Relaxed structures: CdZn3Se4

In strained CdZn3Se4, one Se atom in 16 (next to 4 Zn) was replaced by Br or I. All runs used one cell of 32 atoms, in which the atoms and the lattice normal to the strained plane relaxed.

CdZn3Se4 (Pmm2), under +1.2% of biaxial strain in the (100) plane ({110} on the underlying cubic axes), relaxed in PBE (GPAW):
{"group": "Pmm2", "cell": {"a": 4.076, "b": 8.386, "c": 5.931}, "sites": [["Cd", "1b", 0, 0.5, 0.0037], ["Se", "1c", 0.5, 0, 0.756], ["Se", "1d", 0.5, 0.5, 0.7159], ["Se", "2g", 0, 0.2365, 0.2588], ["Zn", "1a", 0, 0, 0.0026], ["Zn", "2h", 0.5, 0.2415, 0.5021]]}

Br substituting for Se (next to 4 Zn) in CdZn3Se4 (Pmm2), under +1.2% of biaxial strain in the (100) plane ({110} on the underlying cubic axes), 1 in 16, relaxed in PBE (GPAW):
{"group": "Fmm2", "cell": {"a": 16.549, "b": 16.771, "c": 11.863}, "sites": [["Br", "4a", 0, 0, 0.2455], ["Cd", "16e", 0.1262, 0.2498, 0.6246], ["Se", "4a", 0, 0, 0.7464], ["Se", "8b", 0.25, 0.25, 0.2667], ["Se", "8c", 0, 0.2481, 0.7649], ["Se", "8d", 0.2488, 0, 0.7475], ["Se", "16e", 0.1249, 0.1195, 0.9939], ["Se", "16e", 0.1262, 0.1179, 0.4958], ["Zn", "8c", 0, 0.1196, 0.8736], ["Zn", "8c", 0, 0.1338, 0.3882], ["Zn", "8d", 0.1239, 0, 0.6251], ["Zn", "8d", 0.1375, 0, 0.1124], ["Zn", "16e", 0.2498, 0.1217, 0.8734]]}

I substituting for Se (next to 4 Zn) in CdZn3Se4 (Pmm2), under +1.2% of biaxial strain in the (100) plane ({110} on the underlying cubic axes), 1 in 16, relaxed in PBE (GPAW):
{"group": "Fmm2", "cell": {"a": 16.652, "b": 16.771, "c": 11.863}, "sites": [["Cd", "16e", 0.1261, 0.2494, 0.1257], ["I", "4a", 0, 0, 0.2455], ["Se", "4a", 0, 0, 0.746], ["Se", "8b", 0.25, 0.25, 0.2661], ["Se", "8c", 0, 0.247, 0.7655], ["Se", "8d", 0.2474, 0, 0.747], ["Se", "16e", 0.1258, 0.12, 0.9921], ["Se", "16e", 0.1267, 0.1188, 0.4971], ["Zn", "8c", 0, 0.1188, 0.8739], ["Zn", "8c", 0, 0.1376, 0.3933], ["Zn", "8d", 0.1232, 0, 0.625], ["Zn", "8d", 0.1424, 0, 0.1078], ["Zn", "16e", 0.2496, 0.122, 0.3728]]}
